Relaxed structures: PtHg2

A uniaxial stress strained PtHg2 along [110]. Positive strain is tensile. The atoms and the rest of the lattice relaxed, so that the only stress is the imposed one.

PtHg2 (P4/mmm), relaxed in MS2 (VASP):
{"group": "P4/mmm", "cell": {"a": 4.718, "c": 2.936}, "sites": [["Hg", "2e", 0, 0.5, 0.5], ["Pt", "1a", 0, 0, 0]]}

PtHg2 (P4/mmm), relaxed in vdW-DF2 (SIESTA):
{"group": "P4/mmm", "cell": {"a": 5.015, "c": 3.035}, "sites": [["Hg", "2e", 0, 0.5, 0.5], ["Pt", "1a", 0, 0, 0]]}

PtHg2 (P4/mmm), -3% uniaxial strain along [110], relaxed in r2SCAN (VASP):
{"group": "Cmmm", "cell": {"a": 6.567, "b": 6.916, "c": 2.966}, "sites": [["Hg", "4f", 0.25, 0.25, 0.5], ["Pt", "2a", 0, 0, 0]]}

PtHg2 (P4/mmm), -3% uniaxial strain along [110], relaxed in PBEsol (VASP):
{"group": "Cmmm", "cell": {"a": 6.489, "b": 6.85, "c": 2.946}, "sites": [["Hg", "4f", 0.25, 0.25, 0.5], ["Pt", "2a", 0, 0, 0]]}

PtHg2 (P4/mmm), -3% uniaxial strain along [110], relaxed in vdW-DF2 (SIESTA):
{"group": "Cmmm", "cell": {"a": 6.879, "b": 7.246, "c": 3.044}, "sites": [["Hg", "4f", 0.25, 0.25, 0.5], ["Pt", "2a", 0, 0, 0]]}

PtHg2 (P4/mmm), -1.5% uniaxial strain along [110], relaxed in r2SCAN (VASP):
{"group": "Cmmm", "cell": {"a": 6.669, "b": 6.843, "c": 2.961}, "sites": [["Hg", "4f", 0.25, 0.25, 0.5], ["Pt", "2a", 0, 0, 0]]}

PtHg2 (P4/mmm), -1.5% uniaxial strain along [110], relaxed in PBEsol (VASP):
{"group": "Cmmm", "cell": {"a": 6.589, "b": 6.769, "c": 2.943}, "sites": [["Hg", "4f", 0.25, 0.25, 0.5], ["Pt", "2a", 0, 0, 0]]}

PtHg2 (P4/mmm), -1.5% uniaxial strain along [110], relaxed in vdW-DF2 (SIESTA):
{"group": "Cmmm", "cell": {"a": 6.986, "b": 7.175, "c": 3.039}, "sites": [["Hg", "4f", 0.25, 0.25, 0.5], ["Pt", "2a", 0, 0, 0]]}

PtHg2 (P4/mmm), +1.5% uniaxial strain along [110], relaxed in r2SCAN (VASP):
{"group": "Cmmm", "cell": {"a": 6.697, "b": 6.872, "c": 2.951}, "sites": [["Hg", "4f", 0.25, 0.25, 0.5], ["Pt", "2a", 0, 0, 0]]}

PtHg2 (P4/mmm), +1.5% uniaxial strain along [110], relaxed in PBEsol (VASP):
{"group": "Cmmm", "cell": {"a": 6.617, "b": 6.79, "c": 2.933}, "sites": [["Hg", "4f", 0.25, 0.25, 0.5], ["Pt", "2a", 0, 0, 0]]}

PtHg2 (P4/mmm), +1.5% uniaxial strain along [110], relaxed in vdW-DF2 (SIESTA):
{"group": "Cmmm", "cell": {"a": 7.007, "b": 7.198, "c": 3.032}, "sites": [["Hg", "4f", 0.25, 0.25, 0.5], ["Pt", "2a", 0, 0, 0]]}

PtHg2 (P4/mmm), +3% uniaxial strain along [110], relaxed in r2SCAN (VASP):
{"group": "Cmmm", "cell": {"a": 6.626, "b": 6.973, "c": 2.946}, "sites": [["Hg", "4f", 0.25, 0.25, 0.5], ["Pt", "2a", 0, 0, 0]]}

PtHg2 (P4/mmm), +3% uniaxial strain along [110], relaxed in PBEsol (VASP):
{"group": "Cmmm", "cell": {"a": 6.547, "b": 6.89, "c": 2.928}, "sites": [["Hg", "4f", 0.25, 0.25, 0.5], ["Pt", "2a", 0, 0, 0]]}

PtHg2 (P4/mmm), +3% uniaxial strain along [110], relaxed in MS2 (VASP):
{"group": "Cmmm", "cell": {"a": 6.529, "b": 6.873, "c": 2.925}, "sites": [["Hg", "4f", 0.25, 0.25, 0.5], ["Pt", "2a", 0, 0, 0]]}

PtHg2 (P4/mmm), +3% uniaxial strain along [110], relaxed in vdW-DF2 (SIESTA):
{"group": "Cmmm", "cell": {"a": 6.928, "b": 7.305, "c": 3.026}, "sites": [["Hg", "4f", 0.25, 0.25, 0.5], ["Pt", "2a", 0, 0, 0]]}

PtHg2 (P4/mmm), +3% uniaxial strain along [110], other dimensions held, relaxed in r2SCAN (VASP):
{"group": "Cmmm", "cell": {"a": 6.77, "b": 6.973, "c": 2.956}, "sites": [["Hg", "4f", 0.25, 0.25, 0.5], ["Pt", "2a", 0, 0, 0]]}

PtHg2 (P4/mmm), +3% uniaxial strain along [110], other dimensions held, relaxed in PBEsol (VASP):
{"group": "Cmmm", "cell": {"a": 6.69, "b": 6.89, "c": 2.939}, "sites": [["Hg", "4f", 0.25, 0.25, 0.5], ["Pt", "2a", 0, 0, 0]]}

PtHg2 (P4/mmm), +3% uniaxial strain along [110], other dimensions held, relaxed in vdW-DF2 (SIESTA):
{"group": "Cmmm", "cell": {"a": 7.092, "b": 7.305, "c": 3.035}, "sites": [["Hg", "4f", 0.25, 0.25, 0.5], ["Pt", "2a", 0, 0, 0]]}
